Orthorhombic SrCo6Si6 from first principles

The starting structure is that of SrPd6Si6 (Ibam), with Pd replaced by Co.

VASP relaxed the atoms and the lattice in PBE, with PBE PAW potentials (Si, Co, Sr_sv), a 520 eV cutoff, Gaussian smearing of 0.1 eV and 5×5×5 k-points along the computed cell's own vectors. The spins are collinear and spin–orbit coupling is left out, so no moment has an orbital part. An atom's moment is the part within a sphere round it, so the atoms' moments needn't add up to the cell's.

Computing times, on virtual CPUs of a shared Intel Xeon server
Method | k-points | Work | Runs | Total CPU time
PBE (VASP) | 5×5×5 | 1 cell of 26 atoms, relaxed | 4 | 6 h
A total includes any relaxation, mostly from another method's geometry, and further runs for band edges, spin states, other properties or references, whose cells and meshes can differ.

The PBE formation energy is against the pure elements, each relaxed by the same method, and has no fitted corrections. In a test on known compounds, such values lay typically 0.05 eV per atom from measured enthalpies, and over 0.18 in one case of ten. It doesn't show whether the crystal is stable against other compounds.

The crystal is orthorhombic (Ibam). Its 26-atom cell in POSCAR format:
SrCo6Si6
1.0
-3.8798 3.7406 5.8213
3.8798 -3.7406 5.8213
3.8798 3.7406 -5.8213
Si Co Sr
12 12 2
Direct
0.5345 0.2009 0.9887
0.2122 0.5457 0.0113
0.7122 0.7009 0.6664
0.0345 0.0457 0.3336
0.4655 0.7991 0.0113
0.7878 0.4543 0.9887
0.2878 0.2991 0.3336
0.9655 0.9543 0.6664
0.2235 0.4261 0.6497
0.7765 0.5739 0.3503
0.2765 0.9261 0.2026
0.7235 0.0739 0.7974
0.9524 0.7069 0.0096
0.6972 0.9428 0.9904
0.1972 0.2069 0.7545
0.4524 0.4428 0.2455
0.0476 0.2931 0.9904
0.3028 0.0572 0.0096
0.8028 0.7931 0.2455
0.5476 0.5572 0.7545
0.0674 0.6865 0.7539
0.9326 0.3135 0.2461
0.5674 0.8135 0.3809
0.4326 0.1865 0.6191
0.75 0.25 0.5
0.25 0.75 0.5

Spin moments in μB, in the same order of atoms:
PBE: 0.00 0.00 0.00 0.00 0.00 0.00 0.00 0.00 0.00 0.00 0.00 0.00 0.00 0.00 0.00 0.00 0.00 0.00 0.00 0.00 0.00 0.00 0.00 0.00 0.00 0.00

Net spin moment of the 26-atom cell: PBE gives 0.00 μB
Formation energy: PBE gives −0.486 eV/atom
Volume: PBE gives 13.00 Å³ per atom

In PBE the state given has no atom with a moment of 0.1 μB or more, and no gap or one of under 0.1 eV. Its spins started with sizes of 2.5 μB on Co. The crystal was first relaxed from a start with parallel spins, and two other patterns of signs were then tried at that geometry. Both ended with much the same moments as the first. An order that wasn't tried may lie lower. The relaxation kept the symmetry of the atoms and their starting spins. Any distortions of under 0.02 Å were then averaged out.